Relaxed structures: In2PSb

One point defect at a time was put into In2PSb: P vacancy (5-fold site); P-on-In antisite (next to 1 P and 4 Sb). The perfect cell has 36 atoms. Its lattice was held, and the atoms relaxed.

In2PSb (P-1), relaxed in r2SCAN:
{"group": "P-1", "cell": {"a": 4.023, "b": 7.859, "c": 10.658, "alpha": 108.75, "beta": 100.88, "gamma": 90.0}, "sites": [["In", "2i", 0.0744, 0.7234, 0.1497], ["In", "2i", 0.2138, 0.1253, 0.4282], ["In", "2i", 0.4219, 0.7231, 0.8433], ["P", "1e", 0.5, 0.5, 0], ["P", "2i", 0.3345, 0.1002, 0.6685], ["Sb", "1a", 0, 0, 0], ["Sb", "2i", 0.1928, 0.4565, 0.3825]]}

A neutral P vacancy (5-fold site) in In2PSb (P-1), 36-atom cell, relaxed in r2SCAN:
35
Lattice="2.7962 -4.0228 -7.3443 8.0241 2.0114 6.7205 -2.7962 -8.0457 7.3443" pbc="T T T"
In 3.048 -4.241 -4.437
P 1.6 -2.118 -3.757
In 2.015 -1.961 -1.065
Sb 4.325 -4.009 -0.862
Sb 4.102 -8.04 -0.505
Sb 6.396 -2.031 -0.009
Sb 6.345 -6.065 0.105
In 1.995 -6.009 0.171
In 8.684 -4.165 0.524
In 3.808 -3.72 1.89
In 3.782 0.256 1.972
In 3.313 -8.991 2.257
P 2.242 -5.616 2.843
P 2.399 -1.763 2.939
P 9.367 -4.104 3.046
In 0.633 -7.997 3.112
P 5.494 -8.089 3.491
P -1.319 -6.046 3.572
P 5.796 -0.086 3.605
In 7.557 -6.113 3.655
P 5.651 -3.941 3.673
In 0.54 -3.873 3.768
In 7.69 -2.057 3.816
In 4.219 -6.034 4.472
In 4.278 -1.928 4.743
In 5.335 -10.088 5.126
In -0.903 -6.103 6.298
Sb 1.561 -8.068 6.482
Sb 7.95 1.96 6.643
Sb 7.885 -6.054 6.655
Sb 8.021 -1.88 6.693
Sb 3.627 -5.976 7.248
In 6.028 -3.932 7.59
In 5.966 -8.008 7.731
In 4.86 -6.038 10.266

A neutral P vacancy (5-fold site) in In2PSb (P-1), 36-atom cell, relaxed in PBEsol:
35
Lattice="2.8411 -3.9776 -7.1331 7.9535 1.9888 6.4513 -2.8411 -7.9552 7.1331" pbc="T T T"
In 3.215 -4.135 -4.123
P 1.64 -2.011 -3.482
P 1.457 -5.998 -3.332
Sb 4.326 -3.976 -1.107
In 2.064 -1.97 -0.708
Sb 10.672 -2.024 -0.697
In 1.984 -5.924 -0.437
Sb 6.319 -6.023 0.069
Sb 6.305 -1.966 0.179
In 8.575 -4.043 0.601
In 3.995 -3.943 1.735
In 3.441 -8.446 1.944
P 2.379 -5.905 2.53
P 2.403 -1.922 2.497
In 0.484 -7.87 3.081
In 0.554 -3.921 3.145
P 5.57 -7.974 3.432
P 5.644 -0.022 3.395
In 7.547 -6.022 3.529
P -1.375 -5.898 3.457
In 7.62 -1.962 3.605
P 5.679 -3.973 3.666
In 4.16 -6.014 4.441
In 4.151 -1.911 4.447
In 5.093 -9.99 4.994
Sb 1.499 -7.985 6.131
In -0.888 -6.036 6.151
Sb 1.37 -3.971 6.239
Sb 7.84 -6.074 6.515
Sb 7.834 -1.846 6.56
Sb 3.463 -5.923 7.188
In 5.867 -3.964 7.254
In 5.808 -7.941 7.599
In 0.714 -7.495 8.983
In 4.835 -5.957 10.269

A neutral P-on-In antisite (next to 1 P and 4 Sb) in In2PSb (P-1), 36-atom cell, relaxed in r2SCAN:
36
Lattice="2.7962 -4.0228 -7.3443 8.0241 2.0114 6.7205 -2.7962 -8.0457 7.3443" pbc="T T T"
In 3.171 -4.059 -4.458
P 1.415 -2.043 -3.705
In 2.019 -2.004 -1.005
Sb 4.308 -3.924 -0.782
In 2.056 -6.008 -0.137
Sb 0.059 -3.972 -0.073
Sb 6.714 -2.193 0.249
Sb 6.748 -5.93 0.364
P 8.565 -4.097 0.497
In 3.909 -8.179 1.858
In 3.831 -3.899 1.98
In 3.834 -0.049 1.964
P 9.193 -4.039 2.604
P 2.357 -6.05 2.756
P 2.412 -10.077 2.929
In 0.451 -8.09 3.03
In 0.387 -3.991 3.017
P 2.354 -1.975 3.04
P 5.639 -8.066 3.744
In 7.59 -6.066 3.727
In 7.572 -2.015 3.692
P 5.602 -3.993 3.826
P 5.649 -0.013 3.81
In 4.175 -6.044 4.671
In 4.217 -10.05 4.795
In 4.184 -1.995 4.888
In -0.575 -6.087 6.241
Sb 1.249 -3.899 6.381
Sb 1.656 -8.067 6.573
Sb 7.81 -6.038 6.74
Sb -2.594 -7.86 7.217
Sb 3.703 -6.108 7.444
In 5.943 -8.056 7.712
In 6.015 -3.969 7.687
P 6.622 -4.045 10.372
In 4.795 -6.066 10.994

A neutral P-on-In antisite (next to 1 P and 4 Sb) in In2PSb (P-1), 36-atom cell, relaxed in PBEsol:
36
Lattice="2.8411 -3.9776 -7.1331 7.9535 1.9888 6.4513 -2.8411 -7.9552 7.1331" pbc="T T T"
In 3.209 -4.027 -4.222
Sb 4.358 -3.987 -0.96
In 2.06 -1.97 -0.93
In 1.985 -5.874 -0.224
Sb 0.105 -11.777 -0.074
Sb 6.554 -2.119 0.225
Sb 6.698 -5.794 0.336
P 8.641 -4.007 0.415
In 3.848 -8.034 1.784
In 3.837 -3.908 1.825
In 3.805 -0.049 1.809
P 9.212 -4.019 2.538
P 2.292 -5.973 2.642
P 2.358 -9.979 2.754
P 2.331 -1.994 2.826
P 9.38 -0.056 2.868
In 0.424 -8.016 3.027
In 0.39 -3.993 3.044
In 7.546 -6.026 3.503
In 7.55 -2.01 3.516
P 5.611 -7.974 3.643
P 5.638 -0.029 3.633
P 5.621 -3.984 3.675
In 4.126 -5.979 4.542
In 4.183 -9.982 4.596
In 4.16 -1.998 4.666
Sb 1.396 -3.822 6.12
Sb 1.619 -8.018 6.209
In -0.646 -5.959 6.16
Sb 7.824 -6.024 6.456
Sb 7.832 -1.751 6.475
Sb 3.557 -5.921 7.308
In 5.938 -3.956 7.332
In 5.817 -7.959 7.387
P 6.525 -4.022 10.002
In 4.707 -6.014 10.554
